Relaxed structures: Sc3SiSe

Films of Sc3SiSe were cut with (001) or (100) faces. Each has the bulk's composition, and bare surfaces. Indices refer to the conventional cell of the ordered crystal (P21/m). The in-plane lattice was held at the bulk's, and all atoms relaxed.

Sc3SiSe (P21/m), relaxed in PBEsol:
{"group": "P2_1/m", "cell": {"a": 7.48, "b": 3.739, "c": 7.592, "beta": 95.03}, "sites": [["Sc", "2e", 0.1108, 0.75, 0.3756], ["Sc", "2e", 0.1616, 0.25, 0.0152], ["Sc", "2e", 0.3871, 0.25, 0.6737], ["Se", "2e", 0.3589, 0.25, 0.323], ["Si", "2e", 0.1321, 0.75, 0.7518]]}

The (001) surface of Sc3SiSe (P21/m), 15.1 Å film, relaxed in r2SCAN:
20
Lattice="7.6317 0 0 0 3.7826 0 0 0 26.2439" pbc="T T F"
Se 4.835 2.837 6.497
Sc 6.848 0.946 6.672
Sc 2.966 0.946 7.234
Si 0.963 2.837 7.556
Sc 5.903 2.837 9.159
Sc 0.659 0.946 9.536
Si 5.803 0.946 11.228
Sc 3.811 2.837 11.643
Se 1.872 0.946 11.9
Sc 7.555 2.837 12.166
Sc 5.696 0.946 14.078
Se 3.747 2.837 14.344
Sc 1.809 0.946 14.601
Si 7.448 2.837 15.016
Sc 4.96 2.837 16.708
Sc 7.347 0.946 17.085
Si 4.656 0.946 18.688
Sc 2.653 2.837 19.01
Sc 6.403 2.837 19.572
Se 0.784 0.946 19.746

The (001) surface of Sc3SiSe (P21/m), 15.1 Å film, relaxed in PBEsol:
20
Lattice="7.4793 0 0 0 3.7393 0 0 0 26.2439" pbc="T T F"
Se 4.728 2.804 6.5
Sc 6.692 0.935 6.698
Sc 2.952 0.935 7.33
Si 0.916 2.804 7.63
Sc 5.739 2.804 9.15
Sc 0.668 0.935 9.583
Si 5.708 0.935 11.199
Sc 3.713 2.804 11.64
Se 1.827 0.935 11.931
Sc 7.406 2.804 12.207
Sc 5.58 0.935 14.037
Se 3.68 2.804 14.312
Sc 1.794 0.935 14.604
Si 7.278 2.804 15.045
Sc 4.839 2.804 16.661
Sc 7.248 0.935 17.094
Si 4.591 0.935 18.614
Sc 2.555 2.804 18.913
Sc 6.294 2.804 19.546
Se 0.779 0.935 19.744

The (100) surface of Sc3SiSe (P21/m), 14.9 Å film, relaxed in r2SCAN:
20
Lattice="3.7826 0 0 0 7.6428 0 0 0 26.2233" pbc="T T F"
Se 2.837 4.939 6.471
Sc 2.837 2.403 6.764
Sc 2.837 7.013 8.157
Si 0.946 1.351 8.274
Sc 0.946 4.361 8.473
Sc 2.837 2.145 10.124
Si 2.837 4.978 10.384
Sc 0.946 6.993 10.543
Se 0.946 1.59 12.018
Sc 0.946 4.245 12.263
Sc 2.837 1.439 13.96
Se 2.837 4.094 14.206
Sc 2.837 6.333 15.681
Si 0.946 0.706 15.839
Sc 0.946 3.539 16.099
Sc 2.837 1.323 17.75
Si 2.837 4.332 17.949
Sc 0.946 6.314 18.067
Sc 0.946 3.281 19.46
Se 0.946 0.744 19.752

The (100) surface of Sc3SiSe (P21/m), 14.9 Å film, relaxed in PBEsol:
20
Lattice="3.7393 0 0 0 7.5921 0 0 0 26.2233" pbc="T T F"
Se 2.804 4.842 6.56
Sc 2.804 2.314 6.842
Sc 2.804 6.906 8.206
Si 0.935 1.283 8.39
Sc 0.935 4.252 8.536
Sc 2.804 2.134 10.2
Si 2.804 4.945 10.392
Sc 0.935 6.929 10.621
Se 0.935 1.568 12.041
Sc 0.935 4.198 12.282
Sc 2.804 1.448 13.941
Se 2.804 4.078 14.183
Sc 2.804 6.309 15.602
Si 0.935 0.701 15.831
Sc 0.935 3.512 16.024
Sc 2.804 1.394 17.687
Si 2.804 4.363 17.834
Sc 0.935 6.332 18.017
Sc 0.935 3.332 19.382
Se 0.935 0.804 19.664
